Relaxed structures: Zn2SiO4

Films of Zn2SiO4 with (101) faces were cut to different thicknesses. Each has the bulk's composition, and bare surfaces. Indices refer to the conventional cell of the ordered crystal (I-42m). The in-plane lattice was held at the bulk's, and all atoms relaxed.

Zn2SiO4 (I-42m), relaxed in HSE06 (VASP):
{"group": "I-42m", "cell": {"a": 4.759, "c": 7.739}, "sites": [["O", "8i", 0.1977, 0.1977, 0.8782], ["Si", "2a", 0, 0, 0], ["Zn", "4d", 0, 0.5, 0.25]]}

Zn2SiO4 (I-42m), relaxed in BEEF-vdW (VASP):
{"group": "I-42m", "cell": {"a": 4.8, "c": 7.87}, "sites": [["O", "8i", 0.1984, 0.1984, 0.8796], ["Si", "2a", 0, 0, 0], ["Zn", "4d", 0, 0.5, 0.25]]}

The (101) surface of Zn2SiO4 (I-42m), 4.0 Å film, relaxed in HSE06 (VASP):
7
Lattice="4.7598 0 0 -2.3799 4.5425 0 0 0 15.6055" pbc="T T F"
O 1.028 2.636 6.505
Zn 2.201 3.959 7.084
O 3.873 1.146 7.626
Si 0.074 2.469 7.803
O -0.887 3.793 7.98
Zn 2.201 0.98 8.521
O 1.028 2.302 9.1

The (101) surface of Zn2SiO4 (I-42m), 4.0 Å film, relaxed in PBEsol (VASP):
7
Lattice="4.725 0 0 -2.3625 4.5312 0 0 0 15.6055" pbc="T T F"
O 1.032 2.615 6.485
Zn 2.176 3.929 7.117
O 3.839 1.133 7.608
Si 0.08 2.463 7.803
O -0.886 3.794 7.997
Zn 2.176 0.998 8.488
O 1.032 2.311 9.12

The (101) surface of Zn2SiO4 (I-42m), 4.0 Å film, relaxed in r2SCAN (VASP):
7
Lattice="4.7354 0 0 -2.3677 4.5205 0 0 0 15.6055" pbc="T T F"
O 1.026 2.609 6.497
Zn 2.189 3.931 7.088
O 3.85 1.133 7.622
Si 0.076 2.457 7.803
O -0.885 3.782 7.983
Zn 2.189 0.984 8.518
O 1.026 2.306 9.108

The (101) surface of Zn2SiO4 (I-42m), 4.0 Å film, relaxed in BEEF-vdW (VASP):
7
Lattice="4.7999 0 0 -2.4 4.6095 0 0 0 15.6055" pbc="T T F"
O 1.027 2.69 6.485
Zn 2.229 4.024 7.055
O 3.905 1.171 7.605
Si 0.077 2.506 7.803
O -0.895 3.841 8
Zn 2.229 0.988 8.551
O 1.027 2.322 9.121

The (101) surface of Zn2SiO4 (I-42m), 8.1 Å film, relaxed in HSE06 (VASP):
14
Lattice="4.7598 0 0 -2.3799 4.5425 0 0 0 19.6375" pbc="T T F"
O 1.096 2.648 6.548
Zn 2.238 4.026 7.041
O 3.806 1.178 7.474
Si 0.04 2.446 7.733
O -0.877 3.788 7.982
Zn 2.34 0.868 8.781
O 0.876 2.151 9.122
O 3.256 0.715 10.516
Zn -0.04 1.997 10.856
O -0.877 3.62 11.655
Si 2.42 0.42 11.905
O 1.426 1.687 12.164
Zn 2.238 3.383 12.597
O 3.476 0.218 13.09

The (101) surface of Zn2SiO4 (I-42m), 8.1 Å film, relaxed in PBEsol (VASP):
14
Lattice="4.725 0 0 -2.3625 4.5312 0 0 0 19.6375" pbc="T T F"
O 1.093 2.643 6.525
Zn 2.209 4.01 7.077
O 3.759 1.176 7.467
Si 0.044 2.445 7.733
O -0.88 3.793 8.01
Zn 2.33 0.868 8.792
O 0.895 2.161 9.132
O 3.258 0.698 10.506
Zn -0.033 1.991 10.845
O -0.88 3.597 11.628
Si 2.407 0.414 11.905
O 1.397 1.682 12.171
Zn 2.209 3.38 12.56
O 3.456 0.216 13.112

The (101) surface of Zn2SiO4 (I-42m), 8.1 Å film, relaxed in r2SCAN (VASP):
14
Lattice="4.7354 0 0 -2.3677 4.5205 0 0 0 19.6375" pbc="T T F"
O 1.086 2.632 6.538
Zn 2.222 3.998 7.063
O 3.776 1.168 7.482
Si 0.041 2.434 7.736
O -0.879 3.774 8.005
Zn 2.334 0.861 8.797
O 0.891 2.152 9.124
O 3.258 0.699 10.513
Zn -0.034 1.991 10.841
O -0.879 3.598 11.632
Si 2.409 0.418 11.902
O 1.409 1.683 12.156
Zn 2.222 3.374 12.575
O 3.453 0.22 13.1

The (101) surface of Zn2SiO4 (I-42m), 8.1 Å film, relaxed in BEEF-vdW (VASP):
14
Lattice="4.7999 0 0 -2.4 4.6095 0 0 0 19.6375" pbc="T T F"
O 1.086 2.704 6.491
Zn 2.257 4.09 6.988
O 3.841 1.204 7.442
Si 0.041 2.489 7.703
O -0.892 3.838 7.977
Zn 2.368 0.871 8.784
O 0.899 2.195 9.1
O 3.299 0.713 10.537
Zn -0.032 2.037 10.854
O -0.892 3.68 11.661
Si 2.441 0.419 11.935
O 1.441 1.704 12.195
Zn 2.257 3.427 12.649
O 3.486 0.204 13.147

The (101) surface of Zn2SiO4 (I-42m), 12.1 Å film, relaxed in HSE06 (VASP):
21
Lattice="4.7598 0 0 -2.3799 4.5425 0 0 0 23.6694" pbc="T T F"
O 1.121 2.618 6.532
Zn 2.26 3.993 7.041
O 3.827 1.15 7.472
Si 0.065 2.418 7.718
O -0.846 3.764 7.968
Zn 2.364 0.84 8.782
O 0.901 2.128 9.108
O 3.273 0.711 10.542
Zn -0.047 2.047 10.828
O -0.994 3.649 11.511
Si 2.329 0.396 11.835
O 1.386 1.686 12.158
Zn 2.333 3.288 12.842
O 3.273 0.081 13.128
O -1.479 3.207 14.561
Zn -0.016 4.495 14.888
O 1.534 1.571 15.701
Si 2.445 2.917 15.952
O 1.447 4.185 16.198
Zn -0.12 1.342 16.628
O -1.259 2.717 17.137

The (101) surface of Zn2SiO4 (I-42m), 12.1 Å film, relaxed in PBEsol (VASP):
21
Lattice="4.725 0 0 -2.3625 4.5312 0 0 0 23.6694" pbc="T T F"
O 1.116 2.634 6.525
Zn 2.229 4.001 7.086
O 3.78 1.168 7.475
Si 0.066 2.438 7.732
O -0.854 3.789 8.008
Zn 2.351 0.862 8.799
O 0.916 2.155 9.131
O 3.274 0.701 10.534
Zn -0.043 2.048 10.831
O -1 3.633 11.499
Si 2.317 0.395 11.835
O 1.362 1.689 12.171
Zn 2.32 3.274 12.838
O 3.274 0.089 13.136
O -1.447 3.167 14.539
Zn -0.011 4.459 14.87
O 1.508 1.533 15.662
Si 2.429 2.884 15.937
O 1.417 4.154 16.194
Zn -0.133 1.321 16.583
O -1.246 2.687 17.144

The (101) surface of Zn2SiO4 (I-42m), 12.1 Å film, relaxed in r2SCAN (VASP):
21
Lattice="4.7354 0 0 -2.3677 4.5205 0 0 0 23.6694" pbc="T T F"
O 1.114 2.594 6.535
Zn 2.246 3.966 7.058
O 3.8 1.137 7.485
Si 0.066 2.404 7.731
O -0.849 3.749 7.991
Zn 2.355 0.836 8.797
O 0.909 2.126 9.123
O 3.268 0.698 10.54
Zn -0.047 2.038 10.829
O -0.998 3.626 11.506
Si 2.318 0.394 11.835
O 1.37 1.683 12.163
Zn 2.321 3.271 12.84
O 3.268 0.091 13.129
O -1.459 3.183 14.546
Zn -0.013 4.474 14.873
O 1.519 1.56 15.678
Si 2.433 2.905 15.939
O 1.432 4.172 16.185
Zn -0.122 1.343 16.611
O -1.253 2.715 17.135

The (101) surface of Zn2SiO4 (I-42m), 12.1 Å film, relaxed in BEEF-vdW (VASP):
21
Lattice="4.7999 0 0 -2.4 4.6095 0 0 0 23.6694" pbc="T T F"
O 1.111 2.684 6.46
Zn 2.278 4.072 6.963
O 3.862 1.187 7.417
Si 0.063 2.474 7.67
O -0.866 3.826 7.939
Zn 2.386 0.863 8.751
O 0.916 2.181 9.069
O 3.311 0.714 10.529
Zn -0.042 2.081 10.816
O -0.997 3.71 11.504
Si 2.356 0.402 11.835
O 1.403 1.704 12.166
Zn 2.358 3.333 12.854
O 3.311 0.09 13.14
O -1.484 3.232 14.6
Zn -0.014 4.551 14.918
O 1.534 1.588 15.73
Si 2.463 2.94 15.999
O 1.462 4.227 16.252
Zn -0.122 1.342 16.707
O -1.289 2.73 17.209
